Relaxed structures: Ag3Cu

One point defect at a time was put into Ag3Cu: Cu vacancy; Ag vacancy (site 1 of 4). The perfect cell has 32 atoms. Its lattice was held, and the atoms relaxed.

Ag3Cu (P4/mmm), relaxed in r2SCAN (VASP):
{"group": "P4/mmm", "cell": {"a": 2.852, "c": 15.614}, "sites": [["Ag", "1c", 0.5, 0.5, 0], ["Ag", "1d", 0.5, 0.5, 0.5], ["Ag", "2g", 0, 0, 0.3646], ["Ag", "2h", 0.5, 0.5, 0.2288], ["Cu", "2g", 0, 0, 0.1145]]}

Ag3Cu (P4/mmm), relaxed in PBEsol (VASP):
{"group": "P4/mmm", "cell": {"a": 2.82, "c": 15.432}, "sites": [["Ag", "1c", 0.5, 0.5, 0], ["Ag", "1d", 0.5, 0.5, 0.5], ["Ag", "2g", 0, 0, 0.3654], ["Ag", "2h", 0.5, 0.5, 0.2304], ["Cu", "2g", 0, 0, 0.1152]]}

A neutral Cu vacancy in Ag3Cu (P4/mmm), 32-atom cell, relaxed in r2SCAN (VASP):
{"group": "I4mm", "cell": {"a": 5.704, "c": 31.228}, "sites": [["Ag", "2a", 0, 0, 0.181], ["Ag", "2a", 0, 0, 0.3177], ["Ag", "2a", 0, 0, 0.6816], ["Ag", "2a", 0, 0, 0.8179], ["Ag", "4b", 0, 0.5, 0.1808], ["Ag", "4b", 0, 0.5, 0.3179], ["Ag", "8c", 0.2473, 0.2473, 0.1126], ["Ag", "8c", 0.2474, 0.2474, 0.0015], ["Ag", "8c", 0.2496, 0.2496, 0.3864], ["Ag", "8c", 0.2499, 0.2499, 0.7494], ["Cu", "2a", 0, 0, 0.444], ["Cu", "2a", 0, 0, 0.5571], ["Cu", "2a", 0, 0, 0.9438], ["Cu", "4b", 0, 0.5, 0.057], ["Cu", "4b", 0, 0.5, 0.4441]]}

A neutral Cu vacancy in Ag3Cu (P4/mmm), 32-atom cell, relaxed in PBEsol (VASP):
{"group": "I4mm", "cell": {"a": 5.641, "c": 30.864}, "sites": [["Ag", "2a", 0, 0, 0.1816], ["Ag", "2a", 0, 0, 0.3172], ["Ag", "2a", 0, 0, 0.682], ["Ag", "2a", 0, 0, 0.8175], ["Ag", "4b", 0, 0.5, 0.1814], ["Ag", "4b", 0, 0.5, 0.3174], ["Ag", "8c", 0.2475, 0.2475, 0.1136], ["Ag", "8c", 0.2475, 0.2475, 0.0015], ["Ag", "8c", 0.2496, 0.2496, 0.3854], ["Ag", "8c", 0.2499, 0.2499, 0.7495], ["Cu", "2a", 0, 0, 0.4435], ["Cu", "2a", 0, 0, 0.5576], ["Cu", "2a", 0, 0, 0.9432], ["Cu", "4b", 0, 0.5, 0.0576], ["Cu", "4b", 0, 0.5, 0.4436]]}

A neutral Ag vacancy (site 1 of 4) in Ag3Cu (P4/mmm), 32-atom cell, relaxed in r2SCAN (VASP):
{"group": "I4/mmm", "cell": {"a": 5.704, "c": 31.228}, "sites": [["Ag", "2a", 0, 0, 0], ["Ag", "4c", 0, 0.5, 0], ["Ag", "4d", 0, 0.5, 0.25], ["Ag", "4e", 0, 0, 0.1096], ["Ag", "4e", 0, 0, 0.2505], ["Ag", "4e", 0, 0, 0.3854], ["Ag", "8g", 0, 0.5, 0.1118], ["Ag", "16m", 0.2483, 0.2483, 0.1811], ["Cu", "16m", 0.2343, 0.2343, 0.446]]}

A neutral Ag vacancy (site 1 of 4) in Ag3Cu (P4/mmm), 32-atom cell, relaxed in PBEsol (VASP):
{"group": "I4/mmm", "cell": {"a": 5.641, "c": 30.864}, "sites": [["Ag", "2a", 0, 0, 0], ["Ag", "4c", 0, 0.5, 0], ["Ag", "4d", 0, 0.5, 0.25], ["Ag", "4e", 0, 0, 0.111], ["Ag", "4e", 0, 0, 0.2504], ["Ag", "4e", 0, 0, 0.3847], ["Ag", "8g", 0, 0.5, 0.1129], ["Ag", "16m", 0.2484, 0.2484, 0.1816], ["Cu", "16m", 0.2361, 0.2361, 0.4452]]}
